Crystal record: Ca3PbGe2O8 (C2)

Ca3PbGe2O8 was built from Ca2GeO4 (Fddd) by replacing 25% of the Ca by Pb in an ordered pattern.

We optimised the atoms and lattice with plane-wave PBEsol, keeping the symmetry. For comparison we relaxed it with the hybrid HSE06 and the machine-learned potential SevenNet-0.

Computing times, on virtual CPUs of a shared AMD EPYC server
Method | k-points | One run
PBEsol | 5×5×5 | 78 s on 1 CPU
r2SCAN | 5×5×5 | 70 s on 1 CPU
PBEsol0 | 3×3×3 | 78 s on 1 CPU
HSE06 | 3×3×3 | 73 s on 1 CPU
SevenNet-0 | n/a | under 1 s on 1 CPU
One run is the wall time to compute the 14-atom cell from scratch, at fixed geometry with those k-points, plus any analysis of its bands, orbitals and charges, which differs between methods. Semilocal runs correct the energies, forces and stresses of PBEsol0 and HSE06 for a coarse k-mesh, and a single run's time leaves them out.

Spin-orbit coupling is left out of the properties listed below, though the crystal holds Pb. The HSE06 k-mesh is coarse, which can put its gap about 0.05 eV off.

data_Ca3PbGe2O8
_symmetry_space_group_name_H-M 'C2'
_symmetry_Int_Tables_number 5
_cell_length_a 6.376
_cell_length_b 10.111
_cell_length_c 6.997
_cell_angle_alpha 90
_cell_angle_beta 116.94
_cell_angle_gamma 90
loop_
_atom_site_label
_atom_site_fract_x
_atom_site_fract_y
_atom_site_fract_z
O1 0.4164 0.1134 0.1478
O2 0.1005 0.1417 0.3605
O3 0.2318 0.3851 0.1244
O4 0.2206 0.3639 0.6619
Pb1 0 0.9298 0.5
Ca1 0 0.809 0
Ca2 0 0.5628 0.5
Ca3 0 0.1882 0
Ge1 0 0.2513 0.5
Ge2 0 0.5008 0

Ca has 6 O at 2.29 to 2.49 Å; Ge has 4 O at 1.76 to 1.78 Å; Pb has 6 O at 2.44 to 2.59 Å.

Band gap (eV): PBEsol gives 3.00, HSE06 gives 4.24
Formation energy (eV/atom): PBEsol gives −2.315, HSE06 gives −2.293, SevenNet-0 gives −2.305
Volume per atom (Å³): PBEsol gives 14.36, HSE06 gives 14.58, SevenNet-0 gives 15.02
Mean static permittivity: PBEsol gives 14.7
Bulk modulus (GPa): PBEsol gives 92, HSE06 gives 92, SevenNet-0 gives 86
Harmonic-mean hole mass (m_e): PBEsol gives 1.33, HSE06 gives 1.28

In PBEsol the gap is indirect; the valence edge is mainly O p and Pb s.

At 0 K, PBEsol finds no imaginary vibration at the zone centre.